Fe3NiBi8O16 (C2)

The starting structure is that of FeSb2O4 (C2), with the Fe on one of its sites replaced by Ni, and Sb replaced by Bi.

VASP relaxed the atoms and the lattice in PBE+U, with PBE PAW potentials (O, Fe_pv, Ni_pv, Bi), a 520 eV cutoff, Gaussian smearing of 0.05 eV, U = 5.3 eV on Fe d, U = 6.2 eV on Ni d and 3×3×4 k-points along the computed cell's own vectors. r2SCAN was run once at that geometry, with no U, from the same starting spins. The spins are collinear and spin–orbit coupling is left out, so no moment has an orbital part. An atom's moment is the part within a sphere round it, so the atoms' moments needn't add up to the cell's. In a test, such moments on V to Ni lay typically 0.2 to 0.4 μB from measured ordered moments. In a test, a search of spin orders like the one below ended with antiparallel spins for three in four known antiferromagnets, and with parallel ones for seven in eight ferromagnets.

Computing times, on virtual CPUs of a shared Intel Xeon server
Method | k-points | Work | Runs | Total CPU time
PBE+U (VASP) | 3×3×4 | 1 cell of 28 atoms, relaxed | 22 | 51 h
r2SCAN (VASP) | 3×3×4 | 1 cell of 28 atoms, fixed geometry | 1 | 2.5 h
A total includes any relaxation, mostly from another method's geometry, and further runs for band edges, spin states, other properties or references, whose cells and meshes can differ.

A machine-learned potential finds that the relaxed structure, once disturbed, distorts and gains about 6 meV per atom or more. The PBE+U formation energy is against the pure elements, each relaxed by the same method but with no U on Fe or Ni. It includes the fitted corrections of Wang et al. (2021) that the Materials Project uses: −0.687 eV for each O, −2.256 eV for each Fe and −2.541 eV for each Ni. In a test on known compounds, such values lay typically 0.05 eV per atom from measured enthalpies, and over 0.18 in one case of ten. It doesn't show whether the crystal is stable against other compounds.

The crystal is monoclinic (C2). Its 28-atom cell in extended XYZ format, in Å:
28
Lattice="6.0764 -6.0797 -0.2573 6.0764 6.0797 -0.2573 -0.2879 0 6.3152" pbc="T T T"
O 5.932 2.09 2.9
O 1.805 0.522 6.052
O 9.848 -0.528 2.89
O 6.076 2.076 -0.257
O 2.017 -0.528 2.911
O 10.059 0.522 -0.251
O 6.076 -2.096 -0.257
O 5.932 -2.059 2.9
O 6.421 -4.639 1.46
O 7.333 -0.363 4.666
O 4.532 -0.363 1.135
O 5.444 -4.639 4.341
O 5.62 4.649 1.237
O 4.435 0.356 4.42
O 7.43 0.356 1.381
O 6.245 4.649 4.564
Fe 5.932 6.018 2.9
Fe 5.932 -0.023 2.9
Fe 6.076 -6.023 -0.257
Ni 6.076 0.042 -0.257
Bi 9.01 -0.961 0.929
Bi 4.824 3.076 4.454
Bi 7.04 3.076 1.347
Bi 2.855 -0.961 4.871
Bi 2.968 0.96 1.68
Bi 6.882 -3.085 4.508
Bi 4.983 -3.085 1.293
Bi 8.896 0.96 4.121

Spin moments in μB, in the same order of atoms:
PBE+U: −0.01 0.01 0.01 −0.02 0.01 0.01 −0.01 −0.01 0.03 −0.03 −0.03 0.03 0.03 −0.03 −0.03 0.03 3.73 −3.73 3.73 −1.78 0.00 −0.01 −0.01 0.00 0.00 −0.01 −0.01 0.00
r2SCAN: −0.03 0.03 0.02 −0.03 0.02 0.03 −0.02 −0.04 0.08 −0.07 −0.07 0.08 0.08 −0.07 −0.07 0.08 3.65 −3.67 3.67 −1.66 0.00 −0.02 −0.02 0.00 0.01 −0.02 −0.02 0.01

Property | Method and value
Net spin moment of the 28-atom cell | PBE+U gives 2.00 μB, r2SCAN gives 2.00 μB
Formation energy | PBE+U gives −1.540 eV/atom
Volume | PBE+U gives 16.63 Å³ per atom

In PBE+U the state given has antiparallel spins that don't cancel, and a gap at the computed k-points. Its spins started with sizes of 5 μB on Fe and 3 μB on Ni. The crystal was first relaxed from a start with parallel spins, and two other patterns of signs were then tried at that geometry. The lower lay 5 meV per atom of Fe or Ni below the first state, so it was relaxed in its turn and is the one given. The first had parallel spins, with a net moment of 14.00 μB for this cell. So small a difference leaves the true order open. The relaxation kept the symmetry of the atoms and their starting spins. Any distortions of under 0.02 Å were then averaged out.